Relaxed structures: ZnGeS3

In ZnGeS3, every Zn atom was replaced by Be or Cd. Each began in the structure of ZnGeS3, and the atoms and the lattice relaxed within its symmetry.

CdGeS3 (R3m), held on the lattice of ZnGeS3, relaxed in PBE+D3(BJ) (VASP):
{"group": "R3m", "cell": {"a": 3.558, "c": 25.68}, "sites": [["Cd", "3a", 0, 0, 0.5996], ["Ge", "3a", 0, 0, 0.3996], ["S", "3a", 0, 0, 0.0073], ["S", "3a", 0, 0, 0.2105], ["S", "3a", 0, 0, 0.783]]}
